Computed properties of TiSbCl (P3m1)

TiSbCl was derived from TiPCl (P3m1; itself made from TiS2 by substitution) by replacing P by Sb.

The geometry is from PBE+D3(BJ) (GPAW, 850 eV cutoff) under symmetry constraints. Values from LDA (Quantum ESPRESSO) follow a separate relaxation.

Computing times, on virtual CPUs of a shared server
Method | k-points | One run
PBE+D3(BJ) (GPAW) | 14×14×7 | 3.1 min on 2 CPUs
LDA (Quantum ESPRESSO) | 14×14×7 | not given
r2SCAN (VASP) | 14×14×7 | not given
One run is the wall time to compute the 3-atom cell from scratch, at fixed geometry with those k-points, plus any analysis of its bands, orbitals and charges, which differs between methods.

The cell's proportions changed by 32% as it relaxed. The density of states is a broadened average over interpolated bands, and can be 20% or more from the value at the Fermi level itself. The Fermi velocity is from interpolated bands, which at times puts it 10 to 20% too low.

{"space_group": "P3m1 (No. 156)", "abc_angstrom": [3.216, 3.216, 7.157], "angles": [90, 90, 120], "sites": [["Sb", "1c", 0.6667, 0.3333, 0.7205], ["Cl", "1b", 0.3333, 0.6667, 0.2499], ["Ti", "1a", 0, 0, 0.0296]]}

Formation energy (eV/atom): PBE+D3(BJ) gives −0.878, LDA gives −1.000
Volume per atom (Å³): PBE+D3(BJ) gives 21.36, LDA gives 20.96
Density of states at E_F (states/eV per atom): PBE+D3(BJ) gives 0.67, LDA gives 0.65
Mean Fermi velocity (10⁵ m/s): PBE+D3(BJ) gives 2.2, LDA gives 2.3

It has no band gap in PBE+D3(BJ), and the states at the Fermi level are mainly Ti d.